Relaxed structures: InN

The amount of Eu in InN was varied, by putting it in place of one In atom in cells of 36, 16 and 8 atoms. In each cell the atoms and the lattice relaxed.

Eu substituting for In in InN (P63mc), 25% Eu, spin-polarized, relaxed in PBE (VASP):
8
Lattice="3.6466 0 0 -1.8233 3.1581 0 0 0 11.7757" pbc="T T T"
N 0 2.105 2.081
Eu 1.823 1.053 2.909
N 1.823 1.053 5.29
In 0 2.105 5.973
N 0 2.105 8.177
In 1.823 1.053 8.814
N 1.823 1.053 11.022
In 0 2.105 11.668

Eu substituting for In in InN (P63mc), 25% Eu, spin-polarized, relaxed in r2SCAN (VASP):
8
Lattice="3.6231 0 0 -1.8115 3.1377 0 0 0 11.6453" pbc="T T T"
N 0 2.092 2.047
Eu 1.812 1.046 2.872
N 1.812 1.046 5.251
In 0 2.092 5.911
N 0 2.092 8.096
In 1.812 1.046 8.713
N 1.812 1.046 10.9
In 0 2.092 11.525
